Zr2MoWGe4Si4 (Pmc21)

This crystal was modelled from VWGe2Si2 (Amm2; itself made from WSi2 by substitution) by replacing V by Zr, then making a 2 + 2 superlattice of W and Mo (010) planes ({110} on the underlying tetragonal axes).

Our DFT code relaxed the cell in r2SCAN, with our DFT code's soft PAW datasets, plane waves to 500 eV, Gaussian smearing of 0.1 eV. A copy was also relaxed with PBE (our DFT code) and the machine-learned potential PET-OMAD-S.

Computing times, on virtual CPUs of a shared Intel Xeon (Granite Rapids) server
Method | k-points | One run
r2SCAN (our DFT code) | 7×4×3 | 5.3 min on 2 CPUs
r2SCAN (VASP) | 7×4×3 | not given
PBE (our DFT code) | 7×4×3 | 3.7 min on 2 CPUs
r2SCAN+SOC (our DFT code) | 7×4×3 | 14 min on 6 CPUs
PET-OMAD-S | n/a | under 1 s on 1 CPU
One run is the wall time to compute the 24-atom cell from scratch, at fixed geometry with those k-points, plus any analysis of its bands, orbitals and charges, which differs between methods.

The density of states is a broadened average over interpolated bands, and can be 20% or more from the value at the Fermi level itself.

The crystal is orthorhombic, Pmc21 (No. 26), with a = 4.722 Å, b = 9.519 Å, c = 8.373 Å. Its sites are Si 2a (0, 0.625, 0.336), 2a (0, 0.125, 0.336), 2b (1/2, 0.375, 0.334), 2b (1/2, 0.125, 0.833); Zr 2a (0, 0.375, 0.499), 2a (0, 0.124, 0.999); Ge 2a (0, 0.375, 0.168), 2a (0, 0.125, 0.668), 2b (1/2, 0.625, 0.168), 2b (1/2, 0.125, 0.167); Mo 2b (1/2, 0.625, 0.496); W 2b (1/2, 0.125, 0.496).

Property | r2SCAN | PBE | PET-OMAD-S
Formation energy (eV/atom) | −0.186 | −0.243 | −0.345
Volume per atom (Å³) | 15.68 | 15.93 | 15.41
Bulk modulus (GPa) | n/a | n/a | 151
Density of states within 0.4 eV of E_F (states/eV per atom) | 0.34 | 0.38 | n/a

It has no band gap in r2SCAN.

At 0 K, PET-OMAD-S finds no imaginary vibration in a supercell of 48 atoms.